Relaxed structures: Mo2N

Biaxial strain was applied to Mo2N in the (001) plane. Positive strain is tensile. The atoms and the rest of the lattice relaxed, so that the only stress is the imposed one.

Mo2N (I41/amd), -2% biaxial strain in the (001) plane, relaxed in r2SCAN (VASP):
{"group": "I4_1/amd", "origin": 2, "cell": {"a": 4.178, "c": 8.108}, "sites": [["Mo", "8e", 0, 0.25, 0.1143], ["N", "4b", 0, 0.25, 0.375]]}

Mo2N (I41/amd), -2% biaxial strain in the (001) plane, relaxed in PBEsol (VASP):
{"group": "I4_1/amd", "origin": 2, "cell": {"a": 4.131, "c": 8.121}, "sites": [["Mo", "8e", 0, 0.25, 0.117], ["N", "4b", 0, 0.25, 0.375]]}

Mo2N (I41/amd), -1% biaxial strain in the (001) plane, relaxed in r2SCAN (VASP):
{"group": "I4_1/amd", "origin": 2, "cell": {"a": 4.22, "c": 8.019}, "sites": [["Mo", "8e", 0, 0.25, 0.1128], ["N", "4b", 0, 0.25, 0.375]]}

Mo2N (I41/amd), +1% biaxial strain in the (001) plane, relaxed in r2SCAN (VASP):
{"group": "I4_1/amd", "origin": 2, "cell": {"a": 4.305, "c": 7.843}, "sites": [["Mo", "8e", 0, 0.25, 0.1094], ["N", "4b", 0, 0.25, 0.375]]}

Mo2N (I41/amd), +1% biaxial strain in the (001) plane, relaxed in PBEsol (VASP):
{"group": "I4_1/amd", "origin": 2, "cell": {"a": 4.258, "c": 7.87}, "sites": [["Mo", "8e", 0, 0.25, 0.1126], ["N", "4b", 0, 0.25, 0.375]]}

Mo2N (I41/amd), +2% biaxial strain in the (001) plane, relaxed in r2SCAN (VASP):
{"group": "I4_1/amd", "origin": 2, "cell": {"a": 4.348, "c": 7.77}, "sites": [["Mo", "8e", 0, 0.25, 0.108], ["N", "4b", 0, 0.25, 0.375]]}

Mo2N (I41/amd), +2% biaxial strain in the (001) plane, relaxed in PBEsol (VASP):
{"group": "I4_1/amd", "origin": 2, "cell": {"a": 4.3, "c": 7.788}, "sites": [["Mo", "8e", 0, 0.25, 0.1109], ["N", "4b", 0, 0.25, 0.375]]}

Mo2N (I41/amd), +2% biaxial strain in the (001) plane, other dimensions held, relaxed in r2SCAN (VASP):
{"group": "I4_1/amd", "origin": 2, "cell": {"a": 4.348, "c": 7.925}, "sites": [["Mo", "8e", 0, 0.25, 0.1105], ["N", "4b", 0, 0.25, 0.375]]}

Mo2N (I41/amd), +2% biaxial strain in the (001) plane, other dimensions held, relaxed in PBEsol (VASP):
{"group": "I4_1/amd", "origin": 2, "cell": {"a": 4.3, "c": 7.959}, "sites": [["Mo", "8e", 0, 0.25, 0.1141], ["N", "4b", 0, 0.25, 0.375]]}
